Computed properties of Ce2PdGe (P21/m)

Ce2PdGe was modelled from La2IrGe (P21/m) by replacing La by Ce, then replacing Ir by Pd.

Structure relaxed by PBEsol in the program VASP. Also run on that structure: r2SCAN (VASP) and BEEF-vdW (VASP). Relaxed separately: the machine-learned potential MACE-MPA-0.

Computing times, on virtual CPUs of a shared Intel Xeon server
Method | k-points | One run
PBEsol (VASP) | 6×9×5 | 7.1 min on 16 CPUs
BEEF-vdW (VASP) | 6×9×5 | 17 min on 6 CPUs
r2SCAN (VASP) | 6×9×5 | 18 min on 12 CPUs
MACE-MPA-0 | n/a | under 1 s on 1 CPU
One run is the wall time to compute the 8-atom cell from scratch, at fixed geometry with those k-points, plus any analysis of its bands, orbitals and charges, which differs between methods.

BEEF-vdW is a GGA with nonlocal correlation for dispersion forces, fitted with surface chemistry in mind. The density of states is a broadened average over interpolated bands, and can be 20% or more from the value at the Fermi level itself. Bulk Ce2PdGe was computed with parallel spins. At its relaxed geometry under PBEsol, one antiparallel start ends within 15 meV per magnetic atom, so the true order is left open.

The crystal is monoclinic, P21/m (No. 11), with a = 5.942 Å, b = 4.172 Å, c = 7.992 Å, β = 110.9°. Its sites are Ge 2e (0.368, 1/4, 0.700); Ce 2e (0.197, 3/4, 0.409), 2e (0.283, 1/4, 0.065); Pd 2e (0.850, 1/4, 0.211).

Property | Method and value
Formation energy (eV/atom) | PBEsol gives −0.628, MACE-MPA-0 gives −0.702
Spin moment per atom (μB) | PBEsol gives 0.37, r2SCAN gives 0.55, BEEF-vdW gives 0.52
Volume per atom (Å³) | PBEsol gives 23.14, MACE-MPA-0 gives 24.42
Bulk modulus (GPa) | MACE-MPA-0 gives 62
Density of states at E_F (states/eV per atom) | PBEsol gives 2.89, r2SCAN gives 1.30, BEEF-vdW gives 2.53

It has no band gap in PBEsol, and the states at the Fermi level are mainly Ce f. PBEsol in the program GPAW has no result, as it didn't converge within the allowed steps.

At 0 K, MACE-MPA-0 finds no imaginary vibration in a supercell of 32 atoms.